Relaxed structures: LiPd2Ge

One point defect at a time was put into LiPd2Ge: Li vacancy; Pd-on-Ge antisite; Pd vacancy. The perfect cell has 32 atoms. Its lattice was held, and the atoms relaxed.

A neutral Li vacancy in LiPd2Ge (Fm-3m), 32-atom cell, relaxed in r2SCAN (VASP):
{"group": "Fm-3m", "cell": {"a": 12.053}, "sites": [["Ge", "8c", 0.25, 0.25, 0.25], ["Ge", "24e", 0, 0, 0.2497], ["Li", "4a", 0, 0, 0], ["Li", "24d", 0, 0.25, 0.25], ["Pd", "32f", 0.1229, 0.1229, 0.3771], ["Pd", "32f", 0.1256, 0.1256, 0.1256]]}

A neutral Li vacancy in LiPd2Ge (Fm-3m), 32-atom cell, relaxed in PBEsol (VASP):
{"group": "Fm-3m", "cell": {"a": 11.976}, "sites": [["Ge", "8c", 0.25, 0.25, 0.25], ["Ge", "24e", 0, 0, 0.2498], ["Li", "4a", 0, 0, 0], ["Li", "24d", 0, 0.25, 0.25], ["Pd", "32f", 0.1229, 0.1229, 0.3771], ["Pd", "32f", 0.1256, 0.1256, 0.1256]]}

A neutral Pd-on-Ge antisite in LiPd2Ge (Fm-3m), 32-atom cell, relaxed in r2SCAN (VASP):
{"group": "Fm-3m", "cell": {"a": 12.053}, "sites": [["Ge", "4b", 0, 0, 0.5], ["Ge", "24d", 0, 0.25, 0.25], ["Li", "8c", 0.25, 0.25, 0.25], ["Li", "24e", 0, 0, 0.2411], ["Pd", "4a", 0, 0, 0], ["Pd", "32f", 0.123, 0.123, 0.377], ["Pd", "32f", 0.1308, 0.1308, 0.1308]]}

A neutral Pd-on-Ge antisite in LiPd2Ge (Fm-3m), 32-atom cell, relaxed in PBEsol (VASP):
{"group": "Fm-3m", "cell": {"a": 11.976}, "sites": [["Ge", "4b", 0, 0, 0.5], ["Ge", "24d", 0, 0.25, 0.25], ["Li", "8c", 0.25, 0.25, 0.25], ["Li", "24e", 0, 0, 0.242], ["Pd", "4a", 0, 0, 0], ["Pd", "32f", 0.1233, 0.1233, 0.3767], ["Pd", "32f", 0.1302, 0.1302, 0.1302]]}

A neutral Pd vacancy in LiPd2Ge (Fm-3m), 32-atom cell, relaxed in r2SCAN (VASP):
{"group": "F-43m", "cell": {"a": 12.053}, "sites": [["Ge", "16e", 0.1254, 0.1254, 0.6254], ["Ge", "16e", 0.1258, 0.1258, 0.1258], ["Li", "16e", 0.1091, 0.1091, 0.8909], ["Li", "16e", 0.1274, 0.1274, 0.3726], ["Pd", "4b", 0, 0, 0.5], ["Pd", "4c", 0.25, 0.25, 0.25], ["Pd", "4d", 0.25, 0.25, 0.75], ["Pd", "24f", 0, 0, 0.2568], ["Pd", "24g", 0.0046, 0.25, 0.75]]}
